Relaxed structures: Ag3Cu

In Ag3Cu, every Ag atom was replaced by Ti, Rh or Cd. Each began in the structure of Ag3Cu, and the atoms and the lattice relaxed within its symmetry.

Ag3Cu (P4/mmm), relaxed in MS0 (VASP):
{"group": "P4/mmm", "cell": {"a": 2.837, "c": 7.695}, "sites": [["Ag", "1b", 0, 0, 0.5], ["Ag", "2h", 0.5, 0.5, 0.2284], ["Cu", "1a", 0, 0, 0]]}

Rh3Cu (P4/mmm), relaxed in PBEsol (VASP):
{"group": "P4/mmm", "cell": {"a": 2.677, "c": 7.282}, "sites": [["Cu", "1a", 0, 0, 0], ["Rh", "1b", 0, 0, 0.5], ["Rh", "2h", 0.5, 0.5, 0.2468]]}

Rh3Cu (P4/mmm), relaxed in MS0 (VASP):
{"group": "P4/mmm", "cell": {"a": 2.684, "c": 7.233}, "sites": [["Cu", "1a", 0, 0, 0], ["Rh", "1b", 0, 0, 0.5], ["Rh", "2h", 0.5, 0.5, 0.2449]]}

Cd3Cu (P4/mmm), relaxed in PBEsol (VASP):
{"group": "P4/mmm", "cell": {"a": 3.036, "c": 7.862}, "sites": [["Cd", "1b", 0, 0, 0.5], ["Cd", "2h", 0.5, 0.5, 0.2156], ["Cu", "1a", 0, 0, 0]]}

Cd3Cu (P4/mmm), relaxed in MS0 (VASP):
{"group": "P4/mmm", "cell": {"a": 3.036, "c": 7.888}, "sites": [["Cd", "1b", 0, 0, 0.5], ["Cd", "2h", 0.5, 0.5, 0.2148], ["Cu", "1a", 0, 0, 0]]}

Rh3Cu (P4/mmm), held on the lattice of Ag3Cu, relaxed in r2SCAN (VASP):
{"group": "P4/mmm", "cell": {"a": 2.86, "c": 7.76}, "sites": [["Cu", "1a", 0, 0, 0], ["Rh", "1b", 0, 0, 0.5], ["Rh", "2h", 0.5, 0.5, 0.2579]]}

Rh3Cu (P4/mmm), held on the lattice of Ag3Cu, relaxed in PBEsol (VASP):
{"group": "P4/mmm", "cell": {"a": 2.82, "c": 7.715}, "sites": [["Cu", "1a", 0, 0, 0], ["Rh", "1b", 0, 0, 0.5], ["Rh", "2h", 0.5, 0.5, 0.2573]]}

Rh3Cu (P4/mmm), held on the lattice of Ag3Cu, relaxed in MS0 (VASP):
{"group": "P4/mmm", "cell": {"a": 2.839, "c": 7.684}, "sites": [["Cu", "1a", 0, 0, 0], ["Rh", "1b", 0, 0, 0.5], ["Rh", "2h", 0.5, 0.5, 0.2559]]}
